Relaxed structures: SrMg5Zn2

In SrMg5Zn2, one Mg atom in 15 (10-fold site) was replaced by Cu, Ag or In. All runs used one cell of 24 atoms, in which the atoms and the lattice relaxed.

SrMg5Zn2 (Immm), relaxed in r2SCAN:
{"group": "Immm", "cell": {"a": 4.276, "b": 8.296, "c": 10.726}, "sites": [["Mg", "2d", 0, 0.5, 0], ["Mg", "8l", 0, 0.186, 0.3432], ["Sr", "2a", 0, 0, 0], ["Zn", "4j", 0, 0.5, 0.2577]]}

SrMg5Zn2 (Immm), relaxed in PBEsol:
{"group": "Immm", "cell": {"a": 4.239, "b": 8.276, "c": 10.648}, "sites": [["Mg", "2d", 0, 0.5, 0], ["Mg", "8l", 0, 0.1872, 0.3445], ["Sr", "2a", 0, 0, 0], ["Zn", "4j", 0, 0.5, 0.2588]]}

SrMg5Zn2 (Immm), relaxed in HISS:
{"group": "Immm", "cell": {"a": 4.3, "b": 8.387, "c": 10.828}, "sites": [["Mg", "2d", 0, 0.5, 0], ["Mg", "8l", 0, 0.1863, 0.3439], ["Sr", "2a", 0, 0, 0], ["Zn", "4j", 0, 0.5, 0.2579]]}

SrMg5Zn2 (Immm), relaxed in HSE06:
{"group": "Immm", "cell": {"a": 4.299, "b": 8.375, "c": 10.827}, "sites": [["Mg", "2d", 0, 0.5, 0], ["Mg", "8l", 0, 0.1865, 0.3446], ["Sr", "2a", 0, 0, 0], ["Zn", "4j", 0, 0.5, 0.2579]]}

Cu substituting for Mg (10-fold site) in SrMg5Zn2 (Immm), 1 in 15, relaxed in r2SCAN:
{"group": "Immm", "cell": {"a": 8.226, "b": 10.551, "c": 12.769}, "sites": [["Cu", "2b", 0, 0.5, 0.5], ["Mg", "4j", 0, 0.5, 0.1632], ["Mg", "8n", 0.1874, 0.3418, 0], ["Mg", "16o", 0.1839, 0.3507, 0.3369], ["Sr", "2a", 0, 0, 0], ["Sr", "4i", 0, 0, 0.3361], ["Zn", "4h", 0, 0.2564, 0.5], ["Zn", "8l", 0, 0.2404, 0.1687]]}

Cu substituting for Mg (10-fold site) in SrMg5Zn2 (Immm), 1 in 15, relaxed in PBEsol:
{"group": "Immm", "cell": {"a": 8.201, "b": 10.509, "c": 12.607}, "sites": [["Cu", "2b", 0, 0.5, 0.5], ["Mg", "4j", 0, 0.5, 0.1638], ["Mg", "8n", 0.1887, 0.3435, 0], ["Mg", "16o", 0.1852, 0.3522, 0.3376], ["Sr", "2a", 0, 0, 0], ["Sr", "4i", 0, 0, 0.3359], ["Zn", "4h", 0, 0.2549, 0.5], ["Zn", "8l", 0, 0.2397, 0.1691]]}

Cu substituting for Mg (10-fold site) in SrMg5Zn2 (Immm), 1 in 15, relaxed in HISS:
{"group": "Immm", "cell": {"a": 8.32, "b": 10.685, "c": 12.829}, "sites": [["Cu", "2b", 0, 0.5, 0.5], ["Mg", "4j", 0, 0.5, 0.1638], ["Mg", "8n", 0.1875, 0.343, 0], ["Mg", "16o", 0.1845, 0.351, 0.3371], ["Sr", "2a", 0, 0, 0], ["Sr", "4i", 0, 0, 0.3358], ["Zn", "4h", 0, 0.2536, 0.5], ["Zn", "8l", 0, 0.2405, 0.169]]}

Cu substituting for Mg (10-fold site) in SrMg5Zn2 (Immm), 1 in 15, relaxed in HSE06:
{"group": "Immm", "cell": {"a": 8.309, "b": 10.689, "c": 12.817}, "sites": [["Cu", "2b", 0, 0.5, 0.5], ["Mg", "4j", 0, 0.5, 0.1641], ["Mg", "8n", 0.1877, 0.3439, 0], ["Mg", "16o", 0.1848, 0.3518, 0.3373], ["Sr", "2a", 0, 0, 0], ["Sr", "4i", 0, 0, 0.3356], ["Zn", "4h", 0, 0.2534, 0.5], ["Zn", "8l", 0, 0.2406, 0.1691]]}

Ag substituting for Mg (10-fold site) in SrMg5Zn2 (Immm), 1 in 15, relaxed in r2SCAN:
{"group": "Immm", "cell": {"a": 8.247, "b": 10.644, "c": 12.773}, "sites": [["Ag", "2b", 0, 0.5, 0.5], ["Mg", "4j", 0, 0.5, 0.1654], ["Mg", "8n", 0.1859, 0.3437, 0], ["Mg", "16o", 0.1846, 0.348, 0.3368], ["Sr", "2a", 0, 0, 0], ["Sr", "4i", 0, 0, 0.3342], ["Zn", "4h", 0, 0.2444, 0.5], ["Zn", "8l", 0, 0.2414, 0.1684]]}

Ag substituting for Mg (10-fold site) in SrMg5Zn2 (Immm), 1 in 15, relaxed in PBEsol:
{"group": "Immm", "cell": {"a": 8.232, "b": 10.63, "c": 12.543}, "sites": [["Ag", "2b", 0, 0.5, 0.5], ["Mg", "4j", 0, 0.5, 0.1657], ["Mg", "8n", 0.1876, 0.3456, 0], ["Mg", "16o", 0.1863, 0.3502, 0.3375], ["Sr", "2a", 0, 0, 0], ["Sr", "4i", 0, 0, 0.3341], ["Zn", "4h", 0, 0.2434, 0.5], ["Zn", "8l", 0, 0.2407, 0.1689]]}

Ag substituting for Mg (10-fold site) in SrMg5Zn2 (Immm), 1 in 15, relaxed in HISS:
{"group": "Immm", "cell": {"a": 8.344, "b": 10.795, "c": 12.787}, "sites": [["Ag", "2b", 0, 0.5, 0.5], ["Mg", "4j", 0, 0.5, 0.1657], ["Mg", "8n", 0.1864, 0.3447, 0], ["Mg", "16o", 0.1855, 0.3491, 0.3369], ["Sr", "2a", 0, 0, 0], ["Sr", "4i", 0, 0, 0.3341], ["Zn", "4h", 0, 0.2434, 0.5], ["Zn", "8l", 0, 0.2414, 0.1688]]}

Ag substituting for Mg (10-fold site) in SrMg5Zn2 (Immm), 1 in 15, relaxed in HSE06:
{"group": "Immm", "cell": {"a": 8.336, "b": 10.834, "c": 12.718}, "sites": [["Ag", "2b", 0, 0.5, 0.5], ["Mg", "4j", 0, 0.5, 0.1657], ["Mg", "8n", 0.1871, 0.3461, 0], ["Mg", "16o", 0.1861, 0.3505, 0.3372], ["Sr", "2a", 0, 0, 0], ["Sr", "4i", 0, 0, 0.3339], ["Zn", "4h", 0, 0.2433, 0.5], ["Zn", "8l", 0, 0.2417, 0.1688]]}

In substituting for Mg (10-fold site) in SrMg5Zn2 (Immm), 1 in 15, relaxed in r2SCAN:
{"group": "Immm", "cell": {"a": 8.32, "b": 10.776, "c": 12.672}, "sites": [["In", "2b", 0, 0.5, 0.5], ["Mg", "4j", 0, 0.5, 0.1653], ["Mg", "8n", 0.1859, 0.3444, 0], ["Mg", "16o", 0.1864, 0.345, 0.3334], ["Sr", "2a", 0, 0, 0], ["Sr", "4i", 0, 0, 0.3335], ["Zn", "4h", 0, 0.2394, 0.5], ["Zn", "8l", 0, 0.2419, 0.1672]]}

In substituting for Mg (10-fold site) in SrMg5Zn2 (Immm), 1 in 15, relaxed in PBEsol:
{"group": "Immm", "cell": {"a": 8.308, "b": 10.699, "c": 12.546}, "sites": [["In", "2b", 0, 0.5, 0.5], ["Mg", "4j", 0, 0.5, 0.1655], ["Mg", "8n", 0.1871, 0.3455, 0], ["Mg", "16o", 0.1878, 0.3462, 0.3336], ["Sr", "2a", 0, 0, 0], ["Sr", "4i", 0, 0, 0.3335], ["Zn", "4h", 0, 0.2382, 0.5], ["Zn", "8l", 0, 0.2409, 0.1673]]}

In substituting for Mg (10-fold site) in SrMg5Zn2 (Immm), 1 in 15, relaxed in HISS:
{"group": "Immm", "cell": {"a": 8.424, "b": 10.887, "c": 12.686}, "sites": [["In", "2b", 0, 0.5, 0.5], ["Mg", "4j", 0, 0.5, 0.165], ["Mg", "8n", 0.1867, 0.3452, 0], ["Mg", "16o", 0.1872, 0.3466, 0.3334], ["Sr", "2a", 0, 0, 0], ["Sr", "4i", 0, 0, 0.3337], ["Zn", "4h", 0, 0.2401, 0.5], ["Zn", "8l", 0, 0.2415, 0.1675]]}

In substituting for Mg (10-fold site) in SrMg5Zn2 (Immm), 1 in 15, relaxed in HSE06:
{"group": "Immm", "cell": {"a": 8.412, "b": 10.887, "c": 12.701}, "sites": [["In", "2b", 0, 0.5, 0.5], ["Mg", "4j", 0, 0.5, 0.1654], ["Mg", "8n", 0.1867, 0.346, 0], ["Mg", "16o", 0.1874, 0.3469, 0.3335], ["Sr", "2a", 0, 0, 0], ["Sr", "4i", 0, 0, 0.3335], ["Zn", "4h", 0, 0.2392, 0.5], ["Zn", "8l", 0, 0.2418, 0.1674]]}
